Trigonal Li9MgCo2O3 from first principles

Li9MgCo2O3 was modelled from Ca3MgO (Pm-3m) by replacing Ca by Li, then replacing 66.7% of the Mg by Co in an ordered pattern.

How was it computed?
r2SCAN: meta-GGA DFT (our DFT code), gave the structure
PBEsol: plane-wave DFT (our DFT code), relaxed for itself
PET-OMat-S: machine-learned potential, relaxed for itself

Computing times, on virtual CPUs of a shared AMD EPYC server
Method | k-points | One run
r2SCAN (our DFT code) | 7×7×5 | 82 s on 1 CPU
r2SCAN (VASP) | 7×7×5 | not given
PBEsol (our DFT code) | 7×7×5 | 46 s on 1 CPU
r2SCAN (our DFT code, second run) | 7×7×5 | 61 s on 1 CPU
PET-OMat-S | n/a | under 1 s on 1 CPU
One run is the wall time to compute the 15-atom cell from scratch, at fixed geometry with those k-points, plus any analysis of its bands, orbitals and charges, which differs between methods.

r2SCAN tends to overstate a metal's moments. The density of states is a broadened average over interpolated bands, and can be 20% or more from the value at the Fermi level itself. Bulk Li9MgCo2O3 was computed with parallel spins. At its relaxed geometry under PBEsol, one antiparallel start ends about 30 meV per magnetic atom higher, and no other order was tried. A review of the runs doubts the band gap and density of states from r2SCAN (our DFT code), r2SCAN (our DFT code, second run) and PBEsol (our DFT code), as the run may have ended in a false, metastable or unconverged electronic or spin state.

Where are the atoms?
Trigonal, P-3m1 (No. 164), with a = 5.648 Å, c = 6.678 Å
O 1b (0, 0, 1/2), 2d (1/3, 2/3, 0.170)
Co 2d (2/3, 1/3, 0.298)
Mg 1a (0, 0, 0)
Li 6i (0.1710, 0.3420, 0.348), 3e (0, 1/2, 0)

What does the calculation predict?
Formation energy (eV/atom): r2SCAN gives −0.644, PBEsol gives −0.577
Spin moment per atom (μB): r2SCAN gives 0.20, PBEsol gives 0.21
Volume per atom (Å³): r2SCAN gives 12.30, PBEsol gives 11.95, PET-OMat-S gives 12.67
Bulk modulus (GPa): PET-OMat-S gives 45
Density of states within 0.4 eV of E_F (states/eV per atom): r2SCAN gives 0.37, PBEsol gives 0.62

It has no band gap in r2SCAN, and the states at the Fermi level are mainly Co d. The hybrid HSE06 in our DFT code has no result, as its electronic state failed the program's own checks. PBEsol+DMFT in the program w2dynamics has no result, as its Monte Carlo chains stayed in different states.

What is known of its stability?
At 0 K, PBEsol finds a vibration that is very soft or unstable. Its r2SCAN energy of mixing from Li3MgO and Li3CoO in the Pm-3m structure is −9 meV/atom.